Relaxed structures: InGaAl2O6

A uniaxial stress strained InGaAl2O6 along [11-20]. Positive strain is tensile. The atoms and the rest of the lattice relaxed, so that the only stress is the imposed one.

InGaAl2O6 (R3), -3% uniaxial strain along [11-20], relaxed in PBEsol (VASP):
10
Lattice="2.4242 -4.4776 -1.4842 -0.0107 -4.4667 2.917 -2.4466 -4.4896 -1.4848" pbc="T T T"
O 0.882 -5.565 -1.807
O -0.938 -7.758 -1.387
O 1.566 -7.74 -0.186
Ga -0.04 -11.514 -0.06
Al -0.022 -8.702 -0.015
In 0.011 -4.947 -0.037
Al -0.001 -2.045 0.008
O -1.941 -5.58 0.062
O -0.686 -7.759 1.488
O 1.004 -5.56 1.674

InGaAl2O6 (R3), -1.5% uniaxial strain along [11-20], relaxed in PBEsol (VASP):
10
Lattice="2.4672 -4.4612 -1.466 -0.0057 -4.4565 2.9079 -2.4789 -4.4676 -1.4662" pbc="T T T"
O 0.901 -5.545 -1.78
O -0.947 -7.726 -1.363
O 1.601 -7.717 -0.169
Ga -0.021 -11.477 -0.028
Al -0.011 -8.669 -0.007
In 0.005 -4.934 -0.018
Al -0.001 -2.033 0.004
O -1.961 -5.553 0.073
O -0.687 -7.727 1.492
O 1.033 -5.543 1.675

InGaAl2O6 (R3), +1.5% uniaxial strain along [11-20], relaxed in PBEsol (VASP):
10
Lattice="2.5544 -4.4342 -1.4354 0.0061 -4.4371 2.8905 -2.5424 -4.4273 -1.4355" pbc="T T T"
O 0.937 -5.513 -1.735
O -0.956 -7.671 -1.325
O 1.677 -7.679 -0.142
Ga 0.021 -11.41 0.024
Al 0.011 -8.609 0.005
In -0.005 -4.911 0.015
Al 0.001 -2.012 -0.004
O -2 -5.505 0.089
O -0.683 -7.669 1.497
O 1.089 -5.514 1.672

InGaAl2O6 (R3), +3% uniaxial strain along [11-20], relaxed in PBEsol (VASP):
10
Lattice="2.5984 -4.4229 -1.4225 0.0128 -4.4278 2.8825 -2.5738 -4.4086 -1.4231" pbc="T T T"
O 0.953 -5.499 -1.715
O -0.957 -7.646 -1.309
O 1.718 -7.662 -0.131
Ga 0.041 -11.379 0.044
Al 0.022 -8.582 0.009
In -0.009 -4.901 0.029
Al 0.001 -2.001 -0.007
O -2.019 -5.483 0.095
O -0.678 -7.642 1.498
O 1.115 -5.5 1.67

InGaAl2O6 (R3), +3% uniaxial strain along [11-20], other dimensions held, relaxed in PBEsol (VASP):
10
Lattice="2.5861 -4.4469 -1.4496 0 -4.4469 2.8992 -2.5861 -4.4469 -1.4496" pbc="T T T"
O 0.933 -5.537 -1.747
O -0.978 -7.701 -1.346
O 1.697 -7.704 -0.153
Ga 0.006 -11.443 0.009
Al 0 -8.633 -0.011
In -0.018 -4.922 0.011
Al -0.003 -2.012 -0.008
O -2.031 -5.528 0.083
O -0.702 -7.691 1.495
O 1.095 -5.53 1.667
